Relaxed structures: HfMoO5

In HfMoO5, every Mo atom was replaced by Cr or W. Each began in the structure of HfMoO5, and the atoms and the lattice relaxed within its symmetry.

HfCrO5 (Pm), held on the lattice of HfMoO5, relaxed in PBE (VASP) (doubtful):
{"group": "Pm", "cell": {"a": 3.964, "b": 3.797, "c": 6.564, "beta": 99.32}, "sites": [["Cr", "1a", 0.7431, 0, 0.7823], ["Hf", "1a", 0.2838, 0, 0.1929], ["O", "1a", 0.1723, 0, 0.8361], ["O", "1a", 0.6117, 0, 0.5308], ["O", "1a", 0.7417, 0, 0.0846], ["O", "1b", 0.2511, 0.5, 0.2732], ["O", "1b", 0.6964, 0.5, 0.8001]]}
